Computed properties of Cd2ZrTiO4S2 (I4mm)

This crystal was derived from PbTiO2S (P4mm; itself made from PbTiO3 by substitution) by replacing 50% of the Ti by Zr in an ordered pattern, then replacing Pb by Cd.

Method
Structure relaxed by LDA in the program VASP. Also run on that structure: the hybrid HSE06 (VASP). Relaxed separately: the machine-learned potential MACE-MPA-0.

Computing times, on virtual CPUs of a shared server
Method | k-points | One run
LDA (VASP) | 5×5×5 | 2.4 min on 1 CPU
r2SCAN (VASP) | 5×5×5 | 5.8 min on 1 CPU
HSE06 (VASP) | 3×3×3 | 6.8 min on 4 CPUs
MACE-MPA-0 | n/a | under 1 s on 1 CPU
One run is the wall time to compute the 10-atom cell from scratch, at fixed geometry with those k-points, plus any analysis of its bands, orbitals and charges, which differs between methods.

A machine-learned potential finds that this structure, once disturbed, distorts and gains at least 23 meV per atom. The HSE06 k-mesh misses a band edge, which was reached by a step of 0.21 eV along the LDA bands. The formation energy's elemental references include the S8 molecule.

Properties
Property | Method and value
Band gap (eV) | LDA gives 0.59, HSE06 gives 1.91
Formation energy (eV/atom) | LDA gives −2.120, MACE-MPA-0 gives −1.946
Volume per atom (Å³) | LDA gives 15.44, MACE-MPA-0 gives 16.55
Harmonic-mean electron mass (m_e) | LDA gives 0.334
Harmonic-mean hole mass (m_e) | LDA gives 1.03
Highest TO phonon at Γ (cm⁻¹) | LDA gives 847, MACE-MPA-0 gives 745

In LDA the gap is indirect; the valence edge is mainly S p; the conduction edge is mainly Cd s.

Stability
At 0 K, LDA finds it unstable, with imaginary vibration at the zone centre (down to 170i cm⁻¹).

Structure
data_Cd2ZrTiO4S2
_symmetry_space_group_name_H-M 'I4mm'
_symmetry_Int_Tables_number 107
_cell_length_a 5.321
_cell_length_b 5.321
_cell_length_c 10.91
_cell_angle_alpha 90
_cell_angle_beta 90
_cell_angle_gamma 90
loop_
_atom_site_label
_atom_site_fract_x
_atom_site_fract_y
_atom_site_fract_z
O1 0.2582 0.2582 0.2355
S1 0 0 0.5071
S2 0 0 0.9964
Zr1 0 0 0.2826
Ti1 0 0 0.7782
Cd1 0 0.5 0.0919